Relaxed structures: Pt3Zn3Sn2

In Pt3Zn3Sn2, every Sn atom was replaced by Al or Ge. Each began in the structure of Pt3Zn3Sn2, and the atoms and the lattice relaxed within its symmetry.

Pt3Zn3Ge2 (R3m), held on the lattice of Pt3Zn3Sn2, relaxed in PBEsol (GPAW):
{"group": "R3m", "cell": {"a": 4.26, "c": 28.62}, "sites": [["Ge", "3a", 0, 0, 0.5151], ["Ge", "3a", 0, 0, 0.9336], ["Pt", "3a", 0, 0, 0.2944], ["Pt", "3a", 0, 0, 0.7494], ["Pt", "3a", 0, 0, 0.8455], ["Zn", "3a", 0, 0, 0.1154], ["Zn", "3a", 0, 0, 0.3851], ["Zn", "3a", 0, 0, 0.6614]]}
